Orthorhombic CsPSSe2 from first principles

The starting structure is a calculated one, made by putting other elements into a structure from the Materials Project or the Crystallography Open Database and relaxing it with the learned potential PET-OMat.

Method
Our DFT code relaxed the cell in HSE06, with our DFT code's soft PAW datasets, plane waves to 420 eV, Gaussian smearing of 0.02 eV. That geometry also served for r2SCAN+SOC (our DFT code). A copy was also relaxed with r2SCAN (our DFT code).

Computing times, on virtual CPUs of a shared AMD EPYC server
Method | k-points | One run
HSE06 (our DFT code) | 5×5×5 | 77 s on 6 CPUs
HSE06 (VASP) | 2×2×2 | not given
r2SCAN (our DFT code) | 5×5×5 | 1.7 min on 1 CPU
r2SCAN+SOC (our DFT code) | 5×5×5 | 1.9 min on 2 CPUs
SCAN+rVV10 (VASP) | 5×5×5 | not given
HISS (our DFT code) | 3×3×3 | 53 s on 2 CPUs
One run is the wall time to compute the 10-atom cell from scratch, at fixed geometry with those k-points, plus any analysis of its bands, orbitals and charges, which differs between methods. Semilocal runs correct the energies, forces and stresses of HSE06 (VASP) for a coarse k-mesh, and a single run's time leaves them out.

The formation energy's elemental references include orthorhombic P and the S8 molecule.

Properties
Property | Method and value
Band gap (eV) | HSE06 gives 2.40, r2SCAN gives 1.63, r2SCAN+SOC gives 1.72
Formation energy (eV/atom) | HSE06 gives −0.690, r2SCAN gives −0.739
Volume per atom (Å³) | HSE06 gives 35.89, r2SCAN gives 34.06
Harmonic-mean hole mass (m_e) | r2SCAN gives 1.01

In HSE06 the gap is nearly direct; the conduction edge is mainly S p and P s. The machine-learned potential SevenNet-0 disagrees on the volume per atom, giving 38.56 Å³.

Stability
At 0 K, PBEsol in our DFT code finds no imaginary vibration at the zone centre, though the machine-learned potential SevenNet-0 finds a vibration that is very soft or unstable.

Structure
The crystal is orthorhombic (Immm). Its primitive cell in fractional coordinates:
a, b, c = 7.865, 7.865, 7.865 Å; α, β, γ = 122.78°, 104.44°, 102.08°
P 0.3497 0.3497 0
P 0.6503 0.6503 0
S 0.6599 0.5 0.1599
S 0.3401 0.5 0.8401
Se 0.2387 0.4805 0.2418
Se 0.7613 0.5195 0.7582
Se 0.2387 0.9968 0.7582
Se 0.7613 0.0032 0.2418
Cs 0.2588 0 0.2588
Cs 0.7412 0 0.7412